Crystal record: Zr6SnSi (Pm-3)

This crystal was modelled from Nb3Si (Pm-3n) by replacing Nb by Zr, then replacing 50% of the Si by Sn in an ordered pattern.

How was it computed?
The geometry is from r2SCAN (our DFT code, 500 eV cutoff) under symmetry constraints. Values from the hybrid HSE06 (our DFT code), PBEsol (our DFT code) and the machine-learned potential SevenNet-l3i5 follow a separate relaxation.

Computing times, on virtual CPUs of a shared AMD EPYC server
Method | k-points | One run
r2SCAN (our DFT code) | 7×7×7 | 36 s on 1 CPU
r2SCAN (VASP) | 7×7×7 | not given
PBEsol (our DFT code) | 7×7×7 | 15 s on 1 CPU
r2SCAN+SOC (our DFT code) | 7×7×7 | 76 s on 1 CPU
MS-B86bl (VASP) | 7×7×7 | not given
HSE06 (our DFT code) | 6×6×6 | 44 s on 6 CPUs
SevenNet-l3i5 | n/a | under 1 s on 1 CPU
One run is the wall time to compute the 8-atom cell from scratch, at fixed geometry with those k-points, plus any analysis of its bands, orbitals and charges, which differs between methods.

HSE06 tends to make a metal's bands too wide and its moments too large, so a GGA is often nearer to measurement. The density of states is a broadened average over interpolated bands, and can be 20% or more from the value at the Fermi level itself.

Where are the atoms?
The crystal is cubic (Pm-3). Its primitive cell in fractional coordinates:
a, b, c = 5.539, 5.539, 5.539 Å; α, β, γ = 90°, 90°, 90°
Sn 0 0 0
Si 0.5 0.5 0.5
Zr 0.2548 0 0.5
Zr 0.7452 0 0.5
Zr 0.5 0.7452 0
Zr 0.5 0.2548 0
Zr 0 0.5 0.7452
Zr 0 0.5 0.2548

What does the calculation predict?
Property | r2SCAN | HSE06 | PBEsol | SevenNet-l3i5
Formation energy (eV/atom) | −0.369 | −0.340 | −0.404 | −0.412
Volume per atom (Å³) | 21.24 | 21.11 | 20.49 | 20.93
Bulk modulus (GPa) | n/a | 107 | 114 | 128
Density of states within 0.4 eV of E_F (states/eV per atom) | 1.18 | 1.03 | 1.23 | n/a
Shear modulus (GPa) | n/a | 44 | 44 | 43
Debye temperature from elasticity (K) | n/a | 306 | 304 | 303

It has no band gap in r2SCAN, and the states at the Fermi level are mainly Zr d. It has none in HSE06 either.

What is known of its stability?
At 0 K, r2SCAN finds no imaginary vibration at the zone centre. Its r2SCAN energy of mixing from Zr3Si and Zr3Sn in the Pm-3n structure is +16 meV/atom.